Relaxed structures: MgCdHg2Se4

Biaxial strain was applied to MgCdHg2Se4 in the (110) plane. Positive strain is tensile. Indices refer to the conventional cell of the ordered crystal (I-42m). On the tetragonal axes of the simpler crystal in which Mg and Cd aren't told apart, (110) is of the type {100}. The atoms and the rest of the lattice relaxed, so that the only stress is the imposed one.

MgCdHg2Se4 (I-42m), relaxed in HSE06 (VASP):
{"group": "I-42m", "cell": {"a": 6.126, "c": 12.177}, "sites": [["Cd", "2b", 0, 0, 0.5], ["Hg", "4d", 0, 0.5, 0.25], ["Mg", "2a", 0, 0, 0], ["Se", "8i", 0.2442, 0.2442, 0.8788]]}

MgCdHg2Se4 (I-42m), relaxed in PBEsol (VASP):
{"group": "I-42m", "cell": {"a": 6.095, "c": 12.087}, "sites": [["Cd", "2b", 0, 0, 0.5], ["Hg", "4d", 0, 0.5, 0.25], ["Mg", "2a", 0, 0, 0], ["Se", "8i", 0.2456, 0.2456, 0.8787]]}

MgCdHg2Se4 (I-42m), +1% biaxial strain in the (110) plane, relaxed in HSE06 (VASP):
{"group": "Fmm2", "cell": {"a": 8.584, "b": 8.75, "c": 12.298}, "sites": [["Cd", "4a", 0, 0, 0.501], ["Hg", "8b", 0.25, 0.25, 0.2511], ["Mg", "4a", 0, 0, 0.0008], ["Se", "8c", 0, 0.2444, 0.1204], ["Se", "8d", 0.2442, 0, 0.8777]]}

MgCdHg2Se4 (I-42m), +1% biaxial strain in the (110) plane, relaxed in PBEsol (VASP):
{"group": "Fmm2", "cell": {"a": 8.534, "b": 8.706, "c": 12.208}, "sites": [["Cd", "4a", 0, 0, 0.5009], ["Hg", "8b", 0.25, 0.25, 0.2512], ["Mg", "4a", 0, 0, 0.001], ["Se", "8c", 0, 0.2459, 0.1204], ["Se", "8d", 0.2455, 0, 0.8775]]}

MgCdHg2Se4 (I-42m), +1% biaxial strain in the (110) plane, relaxed in r2SCAN (VASP):
{"group": "Fmm2", "cell": {"a": 8.585, "b": 8.757, "c": 12.278}, "sites": [["Cd", "4a", 0, 0, 0.5011], ["Hg", "8b", 0.25, 0.25, 0.2512], ["Mg", "4a", 0, 0, 0.0008], ["Se", "8c", 0, 0.2442, 0.1195], ["Se", "8d", 0.244, 0, 0.8783]]}

MgCdHg2Se4 (I-42m), +2% biaxial strain in the (110) plane, relaxed in HSE06 (VASP):
{"group": "Fmm2", "cell": {"a": 8.509, "b": 8.837, "c": 12.42}, "sites": [["Cd", "4a", 0, 0, 0.5018], ["Hg", "8b", 0.25, 0.25, 0.252], ["Mg", "4a", 0, 0, 0.0015], ["Se", "8c", 0, 0.2446, 0.1196], ["Se", "8d", 0.2442, 0, 0.8767]]}

MgCdHg2Se4 (I-42m), +2% biaxial strain in the (110) plane, relaxed in PBEsol (VASP):
{"group": "Fmm2", "cell": {"a": 8.452, "b": 8.792, "c": 12.329}, "sites": [["Cd", "4a", 0, 0, 0.5018], ["Hg", "8b", 0.25, 0.25, 0.2523], ["Mg", "4a", 0, 0, 0.0018], ["Se", "8c", 0, 0.2462, 0.1195], ["Se", "8d", 0.2455, 0, 0.8764]]}

MgCdHg2Se4 (I-42m), +2% biaxial strain in the (110) plane, relaxed in r2SCAN (VASP):
{"group": "Fmm2", "cell": {"a": 8.505, "b": 8.844, "c": 12.399}, "sites": [["Cd", "4a", 0, 0, 0.498], ["Hg", "8b", 0.25, 0.25, 0.2477], ["Mg", "4a", 0, 0, 0.9985], ["Se", "8c", 0, 0.2443, 0.8813], ["Se", "8d", 0.2441, 0, 0.1227]]}

MgCdHg2Se4 (I-42m), +3% biaxial strain in the (110) plane, relaxed in HSE06 (VASP):
{"group": "Fmm2", "cell": {"a": 8.439, "b": 8.923, "c": 12.542}, "sites": [["Cd", "4a", 0, 0, 0.5025], ["Hg", "8b", 0.25, 0.25, 0.2529], ["Mg", "4a", 0, 0, 0.002], ["Se", "8c", 0, 0.2448, 0.119], ["Se", "8d", 0.2442, 0, 0.8759]]}

MgCdHg2Se4 (I-42m), +3% biaxial strain in the (110) plane, relaxed in PBEsol (VASP):
{"group": "Fmm2", "cell": {"a": 8.373, "b": 8.878, "c": 12.45}, "sites": [["Cd", "4a", 0, 0, 0.4974], ["Hg", "8b", 0.25, 0.25, 0.2467], ["Mg", "4a", 0, 0, 0.9974], ["Se", "8c", 0, 0.2465, 0.8812], ["Se", "8d", 0.2454, 0, 0.1246]]}

MgCdHg2Se4 (I-42m), +3% biaxial strain in the (110) plane, relaxed in r2SCAN (VASP):
{"group": "Fmm2", "cell": {"a": 8.43, "b": 8.931, "c": 12.521}, "sites": [["Cd", "4a", 0, 0, 0.4971], ["Hg", "8b", 0.25, 0.25, 0.2468], ["Mg", "4a", 0, 0, 0.9979], ["Se", "8c", 0, 0.2445, 0.8821], ["Se", "8d", 0.2442, 0, 0.1236]]}

MgCdHg2Se4 (I-42m), +3% biaxial strain in the (110) plane, other dimensions held, relaxed in HSE06 (VASP):
{"group": "Fmm2", "cell": {"a": 8.663, "b": 8.923, "c": 12.542}, "sites": [["Cd", "4a", 0, 0, 0.5011], ["Hg", "8b", 0.25, 0.25, 0.2514], ["Mg", "4a", 0, 0, 0.001], ["Se", "8c", 0, 0.245, 0.1204], ["Se", "8d", 0.2446, 0, 0.8771]]}

MgCdHg2Se4 (I-42m), +3% biaxial strain in the (110) plane, other dimensions held, relaxed in PBEsol (VASP):
{"group": "Fmm2", "cell": {"a": 8.62, "b": 8.878, "c": 12.45}, "sites": [["Cd", "4a", 0, 0, 0.4988], ["Hg", "8b", 0.25, 0.25, 0.2485], ["Mg", "4a", 0, 0, 0.9988], ["Se", "8c", 0, 0.2467, 0.8795], ["Se", "8d", 0.2461, 0, 0.1232]]}

MgCdHg2Se4 (I-42m), +3% biaxial strain in the (110) plane, other dimensions held, relaxed in r2SCAN (VASP):
{"group": "Fmm2", "cell": {"a": 8.67, "b": 8.931, "c": 12.521}, "sites": [["Cd", "4a", 0, 0, 0.4988], ["Hg", "8b", 0.25, 0.25, 0.2485], ["Mg", "4a", 0, 0, 0.9989], ["Se", "8c", 0, 0.2447, 0.8805], ["Se", "8d", 0.2444, 0, 0.1221]]}
